Relaxed structures: Al2BN3

Biaxial strain was applied to a sheet of Al2BN3 in its plane. Positive strain is tensile. Only the atoms relaxed in the strained cells.

A sheet of Al2BN3, -2% biaxial strain in its plane, relaxed in PBEsol (VASP):
6
Lattice="0 -4.9452 0 4.2826 2.4726 0 0 0 13" pbc="T T F"
N 0 -3.505 6.5
Al 1.428 -2.473 6.5
N 1.247 -0.72 6.5
B 0 0 6.5
Al 2.855 0 6.5
N 3.036 1.753 6.5

A sheet of Al2BN3, -1% biaxial strain in its plane, relaxed in PBEsol (VASP):
6
Lattice="0 -4.9956 0 4.3263 2.4978 0 0 0 13" pbc="T T F"
N 0 -3.542 6.5
Al 1.442 -2.498 6.5
N 1.259 -0.727 6.5
B 0 0 6.5
Al 2.884 0 6.5
N 3.068 1.771 6.5

A sheet of Al2BN3, +1% biaxial strain in its plane, relaxed in PBEsol (VASP):
6
Lattice="0 -5.0966 0 4.4137 2.5483 0 0 0 13" pbc="T T F"
N 0 -3.616 6.5
Al 1.471 -2.548 6.5
N 1.282 -0.74 6.5
B 0 0 6.5
Al 2.942 0 6.5
N 3.132 1.808 6.5

A sheet of Al2BN3, +2% biaxial strain in its plane, relaxed in PBEsol (VASP):
6
Lattice="0 -5.147 0 4.4574 2.5735 0 0 0 13" pbc="T T F"
N 0 -3.654 6.5
Al 1.486 -2.574 6.5
N 1.293 -0.747 6.5
B 0 0 6.5
Al 2.972 0 6.5
N 3.164 1.827 6.5
